Relaxed structures: Ag5Cu2Al5

The amount of Pb in Ag5Cu2Al5 was varied, by putting it in place of one Ag atom (next to 6 Ag and 6 Al) in cells of 36 and 12 atoms. In each cell the atoms and the lattice relaxed.

Ag5Cu2Al5 (P3m1), relaxed in PBE (GPAW):
{"group": "P3m1", "cell": {"a": 2.882, "c": 27.057}, "sites": [["Ag", "1a", 0, 0, 0.6332], ["Ag", "1c", "2/3", "1/3", 0.0306], ["Ag", "1c", "2/3", "1/3", 0.3748], ["Ag", "1c", "2/3", "1/3", 0.5423], ["Ag", "1c", "2/3", "1/3", 0.7237], ["Al", "1a", 0, 0, 0.1154], ["Al", "1a", 0, 0, 0.2884], ["Al", "1a", 0, 0, 0.4595], ["Al", "1c", "2/3", "1/3", 0.2017], ["Al", "1c", "2/3", "1/3", 0.8768], ["Cu", "1a", 0, 0, 0.805], ["Cu", "1a", 0, 0, 0.9486]]}

Pb substituting for Ag (next to 6 Ag and 6 Al) in Ag5Cu2Al5 (P3m1), 6.67% Pb, relaxed in PBE (GPAW):
{"group": "P31m", "cell": {"a": 4.983, "c": 28.313}, "sites": [["Ag", "1a", 0, 0, 0.2691], ["Ag", "1a", 0, 0, 0.4433], ["Ag", "1a", 0, 0, 0.9753], ["Ag", "2b", "1/3", "2/3", 0.2713], ["Ag", "2b", "1/3", "2/3", 0.444], ["Ag", "2b", "1/3", "2/3", 0.6009], ["Ag", "2b", "1/3", "2/3", 0.9774], ["Ag", "3c", 0, 0.3336, 0.3572], ["Al", "1a", 0, 0, 0.1258], ["Al", "1a", 0, 0, 0.8138], ["Al", "2b", "1/3", "2/3", 0.123], ["Al", "2b", "1/3", "2/3", 0.8153], ["Al", "3c", 0, 0.3284, 0.5234], ["Al", "3c", 0, 0.3344, 0.8964], ["Al", "3c", 0, 0.3411, 0.7315], ["Cu", "3c", 0, 0.3258, 0.0552], ["Cu", "3c", 0, 0.3468, 0.1927], ["Pb", "1a", 0, 0, 0.6399]]}

Pb substituting for Ag (next to 6 Ag and 6 Al) in Ag5Cu2Al5 (P3m1), 20% Pb, relaxed in PBE (GPAW):
12
Lattice="2.5836 1.4916 0 -2.5836 1.4916 0 0 0 27.7044" pbc="T T T"
Ag 0.919 1.373 0.652
Al 0.057 2.864 2.863
Al 0.919 1.373 5.093
Al 0.057 2.864 7.343
Pb 0.057 2.864 10.363
Al 0.057 2.864 13.34
Ag 0.919 1.373 15.535
Ag 0.057 2.864 17.925
Ag 0.919 1.373 20.307
Cu 0.057 2.864 22.439
Al 0.919 1.373 24.319
Cu 0.057 2.864 26.197
